Relaxed structures: CdZn2O3

In CdZn2O3, every O atom was replaced by S or Se. Each began in the structure of CdZn2O3, and the atoms and the lattice relaxed within its symmetry.

CdZn2O3 (Imm2), relaxed in r2SCAN (our DFT code):
{"group": "Imm2", "cell": {"a": 3.309, "b": 10.038, "c": 4.735}, "sites": [["Cd", "2a", 0, 0, 0.0065], ["O", "2b", 0, 0.5, 0.2041], ["O", "4d", 0, 0.1804, 0.27], ["Zn", "4d", 0, 0.33, 0.9997]]}

CdZn2O3 (Imm2), relaxed in optB86b-vdW (VASP):
{"group": "Imm2", "cell": {"a": 3.332, "b": 10.109, "c": 4.775}, "sites": [["Cd", "2a", 0, 0, 0.9932], ["O", "2b", 0, 0.5, 0.7958], ["O", "4d", 0, 0.1805, 0.73], ["Zn", "4d", 0, 0.3301, 0.0005]]}

CdZn2O3 (Imm2), relaxed in vdW-DF3-opt2 (Quantum ESPRESSO):
{"group": "Imm2", "cell": {"a": 3.326, "b": 10.091, "c": 4.768}, "sites": [["Cd", "2a", 0, 0, 0.0068], ["O", "2b", 0, 0.5, 0.2043], ["O", "4d", 0, 0.1804, 0.2699], ["Zn", "4d", 0, 0.33, 0.9996]]}

CdZn2O3 (Imm2), relaxed in LDA (CP2K):
{"group": "Imm2", "cell": {"a": 3.271, "b": 9.941, "c": 4.708}, "sites": [["Cd", "2a", 0, 0, 0.9926], ["O", "2b", 0, 0.5, 0.7969], ["O", "4d", 0, 0.1809, 0.7297], ["Zn", "4d", 0, 0.33, 0.0006]]}

CdZn2S3 (Imm2), relaxed in r2SCAN (our DFT code):
{"group": "Imm2", "cell": {"a": 3.9, "b": 11.769, "c": 5.576}, "sites": [["Cd", "2a", 0, 0, 0.0038], ["S", "2b", 0, 0.5, 0.2161], ["S", "4d", 0, 0.1767, 0.2651], ["Zn", "4d", 0, 0.3304, 0.9999]]}

CdZn2S3 (Imm2), relaxed in PBEsol (our DFT code):
{"group": "Imm2", "cell": {"a": 3.874, "b": 11.683, "c": 5.535}, "sites": [["Cd", "2a", 0, 0, 0.9962], ["S", "2b", 0, 0.5, 0.7828], ["S", "4d", 0, 0.1764, 0.7353], ["Zn", "4d", 0, 0.3305, 0.0002]]}

CdZn2S3 (Imm2), relaxed in optB86b-vdW (VASP):
{"group": "Imm2", "cell": {"a": 3.91, "b": 11.797, "c": 5.59}, "sites": [["Cd", "2a", 0, 0, 0.0041], ["S", "2b", 0, 0.5, 0.2166], ["S", "4d", 0, 0.1766, 0.2649], ["Zn", "4d", 0, 0.3305, 0.9997]]}

CdZn2S3 (Imm2), relaxed in LDA (CP2K):
{"group": "Imm2", "cell": {"a": 3.841, "b": 11.601, "c": 5.501}, "sites": [["Cd", "2a", 0, 0, 0.0043], ["S", "2b", 0, 0.5, 0.215], ["S", "4d", 0, 0.1771, 0.2657], ["Zn", "4d", 0, 0.3303, 0.9997]]}

CdZn2Se3 (Imm2), relaxed in r2SCAN (our DFT code):
{"group": "Imm2", "cell": {"a": 4.094, "b": 12.338, "c": 5.844}, "sites": [["Cd", "2a", 0, 0, 0.0032], ["Se", "2b", 0, 0.5, 0.2191], ["Se", "4d", 0, 0.1758, 0.264], ["Zn", "4d", 0, 0.3306, 0.9999]]}

CdZn2Se3 (Imm2), relaxed in PBEsol (our DFT code):
{"group": "Imm2", "cell": {"a": 4.069, "b": 12.256, "c": 5.803}, "sites": [["Cd", "2a", 0, 0, 0.0032], ["Se", "2b", 0, 0.5, 0.2201], ["Se", "4d", 0, 0.1755, 0.2637], ["Zn", "4d", 0, 0.3306, 0.9997]]}

CdZn2Se3 (Imm2), relaxed in optB86b-vdW (VASP):
{"group": "Imm2", "cell": {"a": 4.112, "b": 12.388, "c": 5.868}, "sites": [["Cd", "2a", 0, 0, 0.9966], ["Se", "2b", 0, 0.5, 0.7803], ["Se", "4d", 0, 0.1757, 0.7362], ["Zn", "4d", 0, 0.3306, 0.0003]]}

CdZn2Se3 (Imm2), relaxed in vdW-DF3-opt2 (Quantum ESPRESSO):
{"group": "Imm2", "cell": {"a": 4.1, "b": 12.354, "c": 5.852}, "sites": [["Cd", "2a", 0, 0, 0.9965], ["Se", "2b", 0, 0.5, 0.7808], ["Se", "4d", 0, 0.1758, 0.7361], ["Zn", "4d", 0, 0.3306, 0.0003]]}

CdZn2Se3 (Imm2), relaxed in LDA (CP2K):
{"group": "Imm2", "cell": {"a": 4.037, "b": 12.162, "c": 5.758}, "sites": [["Cd", "2a", 0, 0, 0.9964], ["Se", "2b", 0, 0.5, 0.7805], ["Se", "4d", 0, 0.1758, 0.7361], ["Zn", "4d", 0, 0.3306, 0.0005]]}
